Crystal record: Pd6In2SnSb (P-6m2)

This crystal was built from Ni6In2SnSb (P-6m2; itself made from Ni3InSb by substitution) by replacing Ni by Pd.

We optimised the atoms and lattice with plane-wave r2SCAN in VASP, keeping the symmetry. For comparison we relaxed it with PBEsol (VASP) and the machine-learned potential PET-OMat-S.

Computing times, on virtual CPUs of a shared Intel Xeon server
Method | k-points | One run
r2SCAN (VASP) | 10×10×3 | not given
PBEsol (VASP) | 10×10×3 | not given
PET-OMat-S | n/a | under 1 s on 1 CPU
PBEsol+DMFT (w2dynamics) | 8×8×4 | 12 min on 16 CPUs
One run is the wall time to compute the 10-atom cell from scratch, at fixed geometry with those k-points, plus any analysis of its bands, orbitals and charges, which differs between methods. DMFT's k-points and times are for primitive cells, which can have fewer atoms, and one run covers its bands and all the iterations of its loop.

The density of states is a broadened average over interpolated bands, and can be 20% or more from the value at the Fermi level itself.

The crystal is hexagonal (P-6m2). Its primitive cell in POSCAR format:
Pd6In2SnSb
1.0
4.4241 0 0
-2.212 3.8314 0
0 0 11.1395
Pd In Sn Sb
6 2 1 1
Direct
0.3333 0.6667 0.1264
0.3333 0.6667 0.8736
0 0 0
0.3333 0.6667 0.6264
0.3333 0.6667 0.3736
0 0 0.5
0 0 0.7487
0 0 0.2513
0.6667 0.3333 0.5
0.6667 0.3333 0

At 0 K, PET-OMat-S finds it unstable, with imaginary vibration in a supercell of 40 atoms (down to 33i cm⁻¹).

Method | Formation energy (eV/atom) | Volume per atom (Å³) | Bulk modulus (GPa) | Density of states at E_F (states/eV per atom)
r2SCAN | −0.428 | 18.88 | n/a | 0.44
PBEsol | −0.426 | 18.44 | n/a | 0.45
PET-OMat-S | −0.421 | 19.42 | 111 | n/a

It has no band gap in r2SCAN. r2SCAN-L in the program VASP has no result, as it failed a test of convergence. Dynamical mean-field theory (PBEsol+DMFT in w2dynamics; U = 5.1 eV and J = 0.7 eV on Pd d; a static U of 2 eV on Sb p) describes the paramagnet at 600 K. Such results depend on U and J, and some true Mott insulators stay metals. The paramagnet is a Fermi liquid. It has a mass enhancement of 1.0 and no large unscreened d moment.